Relaxed structures: La2Ag2ZnHgGa4

In La2Ag2ZnHgGa4, every La atom was replaced by Y, Pr or Sm. Each began in the structure of La2Ag2ZnHgGa4, and the atoms and the lattice relaxed within its symmetry.

La2Ag2ZnHgGa4 (C222), relaxed in PBEsol (VASP):
{"group": "C222", "cell": {"a": 6.217, "b": 10.638, "c": 6.162}, "sites": [["Ag", "2a", 0, 0, 0], ["Ag", "2c", 0, 0.5, 0.5], ["Ga", "8l", 0.2391, 0.3648, 0.24], ["Hg", "2d", 0, 0, 0.5], ["La", "4k", 0.25, 0.25, 0.7476], ["Zn", "2b", 0, 0.5, 0]]}

La2Ag2ZnHgGa4 (C222), relaxed in rVV10+U (our DFT code):
{"group": "C222", "cell": {"a": 6.375, "b": 10.877, "c": 6.316}, "sites": [["Ag", "2a", 0, 0, 0], ["Ag", "2c", 0, 0.5, 0.5], ["Ga", "8l", 0.2376, 0.3642, 0.2387], ["Hg", "2d", 0, 0, 0.5], ["La", "4k", 0.25, 0.25, 0.747], ["Zn", "2b", 0, 0.5, 0]]}

La2Ag2ZnHgGa4 (C222), relaxed in HISS (our DFT code):
{"group": "C222", "cell": {"a": 6.28, "b": 10.793, "c": 6.224}, "sites": [["Ag", "2a", 0, 0, 0], ["Ag", "2c", 0, 0.5, 0.5], ["Ga", "8l", 0.2407, 0.364, 0.2417], ["Hg", "2d", 0, 0, 0.5], ["La", "4k", 0.25, 0.25, 0.7479], ["Zn", "2b", 0, 0.5, 0]]}

La2Ag2ZnHgGa4 (C222), relaxed in LDA (CP2K):
{"group": "C222", "cell": {"a": 6.166, "b": 10.535, "c": 6.122}, "sites": [["Ag", "2a", 0, 0, 0], ["Ag", "2c", 0, 0.5, 0.5], ["Ga", "8l", 0.2387, 0.3652, 0.2394], ["Hg", "2d", 0, 0, 0.5], ["La", "4k", 0.25, 0.25, 0.7474], ["Zn", "2b", 0, 0.5, 0]]}

Y2Ag2ZnHgGa4 (C222), relaxed in rVV10+U (our DFT code):
{"group": "C222", "cell": {"a": 6.09, "b": 11.09, "c": 6.034}, "sites": [["Ag", "2a", 0, 0, 0], ["Ag", "2c", 0, 0.5, 0.5], ["Ga", "8l", 0.2368, 0.1413, 0.2623], ["Hg", "2b", 0, 0.5, 0], ["Y", "4k", 0.25, 0.25, 0.7557], ["Zn", "2d", 0, 0, 0.5]]}

Y2Ag2ZnHgGa4 (C222), relaxed in r2SCAN (our DFT code):
{"group": "C222", "cell": {"a": 5.992, "b": 10.93, "c": 5.954}, "sites": [["Ag", "2a", 0, 0, 0], ["Ag", "2c", 0, 0.5, 0.5], ["Ga", "8l", 0.2386, 0.1408, 0.2609], ["Hg", "2b", 0, 0.5, 0], ["Y", "4k", 0.25, 0.25, 0.7543], ["Zn", "2d", 0, 0, 0.5]]}

Y2Ag2ZnHgGa4 (C222), relaxed in HSE06 (our DFT code):
{"group": "C222", "cell": {"a": 6.01, "b": 11.015, "c": 5.977}, "sites": [["Ag", "2a", 0, 0, 0], ["Ag", "2c", 0, 0.5, 0.5], ["Ga", "8l", 0.2399, 0.1411, 0.2593], ["Hg", "2b", 0, 0.5, 0], ["Y", "4k", 0.25, 0.25, 0.7539], ["Zn", "2d", 0, 0, 0.5]]}

Y2Ag2ZnHgGa4 (C222), relaxed in HISS (our DFT code):
{"group": "C222", "cell": {"a": 5.995, "b": 10.978, "c": 5.961}, "sites": [["Ag", "2a", 0, 0, 0], ["Ag", "2c", 0, 0.5, 0.5], ["Ga", "8l", 0.24, 0.1413, 0.2593], ["Hg", "2b", 0, 0.5, 0], ["Y", "4k", 0.25, 0.25, 0.7539], ["Zn", "2d", 0, 0, 0.5]]}

Y2Ag2ZnHgGa4 (C222), relaxed in LDA (CP2K):
{"group": "C222", "cell": {"a": 5.887, "b": 10.725, "c": 5.85}, "sites": [["Ag", "2a", 0, 0, 0], ["Ag", "2c", 0, 0.5, 0.5], ["Ga", "8l", 0.2377, 0.1406, 0.2615], ["Hg", "2b", 0, 0.5, 0], ["Y", "4k", 0.25, 0.25, 0.7545], ["Zn", "2d", 0, 0, 0.5]]}

Sm2Ag2ZnHgGa4 (C222), spin-polarized, relaxed in rVV10+U (our DFT code):
{"group": "C222", "cell": {"a": 6.469, "b": 10.806, "c": 6.436}, "sites": [["Ag", "2a", 0, 0, 0], ["Ag", "2c", 0, 0.5, 0.5], ["Ga", "8l", 0.2357, 0.3669, 0.2377], ["Hg", "2d", 0, 0, 0.5], ["Sm", "4k", 0.25, 0.25, 0.7458], ["Zn", "2b", 0, 0.5, 0]]}

Sm2Ag2ZnHgGa4 (C222), spin-polarized, relaxed in r2SCAN (our DFT code):
{"group": "C222", "cell": {"a": 6.253, "b": 10.691, "c": 6.211}, "sites": [["Ag", "2a", 0, 0, 0], ["Ag", "2c", 0, 0.5, 0.5], ["Ga", "8l", 0.2377, 0.3649, 0.2391], ["Hg", "2d", 0, 0, 0.5], ["Sm", "4k", 0.25, 0.25, 0.7466], ["Zn", "2b", 0, 0.5, 0]]}
